Relaxed structures: KO3Br

Shear strain was applied to KO3Br between [0001] and [11-20]. The strain is the decrease of the right angle between them, in hundredths of a radian. Only the atoms relaxed in the strained cells.

KO3Br (R3m), +1.5% shear strain between [0001] and [11-20], relaxed in PBEsol (VASP):
5
Lattice="2.7572 2.9839 -1.7109 2.7349 0.0205 3.4218 2.7127 -2.9429 -1.7109" pbc="T T T"
O 4.736 -1.296 -0.766
O 4.758 1.356 -0.765
Br 4.048 0.036 0
K 8.09 0.071 0
O 4.747 0.03 1.531

KO3Br (R3m), +1.5% shear strain between [0001] and [11-20], relaxed in r2SCAN (VASP):
5
Lattice="2.765 2.9936 -1.7165 2.7427 0.0206 3.4329 2.7204 -2.9524 -1.7165" pbc="T T T"
O 4.75 -1.287 -0.76
O 4.775 1.348 -0.761
Br 4.066 0.036 0
K 8.099 0.071 0
O 4.763 0.031 1.521

KO3Br (R3m), +1.5% shear strain between [0001] and [11-20], relaxed in LDA (SIESTA):
5
Lattice="2.6274 2.8854 -1.6544 2.6062 0.0198 3.3088 2.5851 -2.8457 -1.6544" pbc="T T T"
O 4.542 -1.304 -0.771
O 4.568 1.363 -0.769
Br 3.84 0.036 0
K 7.632 0.066 0
O 4.555 0.03 1.54

KO3Br (R3m), +3% shear strain between [0001] and [11-20], relaxed in PBEsol (VASP):
5
Lattice="2.7794 3.0044 -1.7109 2.7349 0.041 3.4218 2.6905 -2.9224 -1.7109" pbc="T T T"
O 4.725 -1.265 -0.765
O 4.769 1.386 -0.766
Br 4.048 0.071 0
K 8.091 0.143 0
O 4.746 0.061 1.531

KO3Br (R3m), +3% shear strain between [0001] and [11-20], relaxed in r2SCAN (VASP):
5
Lattice="2.7873 3.0142 -1.7165 2.7427 0.0411 3.4329 2.6981 -2.9319 -1.7165" pbc="T T T"
O 4.739 -1.256 -0.76
O 4.787 1.378 -0.761
Br 4.066 0.073 0
K 8.099 0.14 0
O 4.763 0.062 1.521

KO3Br (R3m), +3% shear strain between [0001] and [11-20], relaxed in LDA (SIESTA):
5
Lattice="2.6486 2.9052 -1.6544 2.6062 0.0397 3.3088 2.5639 -2.8259 -1.6544" pbc="T T T"
O 4.53 -1.274 -0.771
O 4.581 1.392 -0.768
Br 3.84 0.072 0
K 7.632 0.131 0
O 4.554 0.061 1.54

KO3Br (R3m), +4.5% shear strain between [0001] and [11-20], relaxed in PBEsol (VASP):
5
Lattice="2.8016 3.0249 -1.7109 2.7349 0.0615 3.4218 2.6683 -2.9019 -1.7109" pbc="T T T"
O 4.714 -1.235 -0.765
O 4.78 1.416 -0.766
Br 4.048 0.107 0
K 8.091 0.214 0
O 4.746 0.091 1.531

KO3Br (R3m), +4.5% shear strain between [0001] and [11-20], relaxed in r2SCAN (VASP):
5
Lattice="2.8096 3.0347 -1.7165 2.7427 0.0617 3.4329 2.6758 -2.9113 -1.7165" pbc="T T T"
O 4.728 -1.225 -0.76
O 4.798 1.409 -0.761
Br 4.066 0.109 0
K 8.099 0.21 0
O 4.762 0.093 1.521

KO3Br (R3m), +4.5% shear strain between [0001] and [11-20], relaxed in LDA (SIESTA):
5
Lattice="2.6698 2.925 -1.6544 2.6062 0.0595 3.3088 2.5427 -2.8061 -1.6544" pbc="T T T"
O 4.518 -1.244 -0.772
O 4.593 1.421 -0.767
Br 3.84 0.107 0
K 7.632 0.197 -0.001
O 4.554 0.092 1.54
